Orthorhombic Mg2Pt2Ga from first principles

The starting structure is a calculated one from the Alexandria database (agm002375202).

VASP relaxed the cell in r2SCAN, with PBE PAW potentials (Mg, Ga_d, Pt), a 520 eV cutoff, Gaussian smearing of 0.1 eV. A copy was also relaxed with PBEsol (VASP) and the machine-learned potential PET-MAD-S 1.6.

Computing times, on virtual CPUs of a shared Intel Xeon server
Method | k-points | One run
r2SCAN (VASP) | 11×11×11 | not given
r2SCAN (GPAW) | 11×11×11 | 3.7 min on 8 CPUs
PBEsol (VASP) | 11×11×11 | not given
rSCAN (VASP) | 11×11×11 | not given
mBEEF (VASP) | 11×11×11 | not given
PET-MAD-S 1.6 | n/a | under 1 s on 1 CPU
One run is the wall time to compute the 5-atom cell from scratch, at fixed geometry with those k-points, plus any analysis of its bands, orbitals and charges, which differs between methods.

The density of states is a broadened average over interpolated bands, and can be 20% or more from the value at the Fermi level itself.

The crystal is orthorhombic (Immm). Its primitive cell in extended XYZ format, in Å:
5
Lattice="-2.0339 2.7571 3.8476 2.0339 -2.7571 3.8476 2.0339 2.7571 -3.8476" pbc="T T T"
Mg 0 0 2.367
Mg 0 0 5.328
Ga 2.034 0 0
Pt 0 1.434 0
Pt 0 4.081 0

Method | Formation energy (eV/atom) | Volume per atom (Å³) | Bulk modulus (GPa) | Density of states at E_F (states/eV per atom)
r2SCAN | −0.846 | 17.26 | n/a | 0.29
PBEsol | −0.769 | 17.17 | n/a | 0.31
PET-MAD-S 1.6 | −0.852 | 17.37 | 102 | n/a

It has no band gap in r2SCAN, and the states at the Fermi level are mainly Pt d and Pt p.

At 0 K, PET-MAD-S 1.6 finds no imaginary vibration in a supercell of 40 atoms.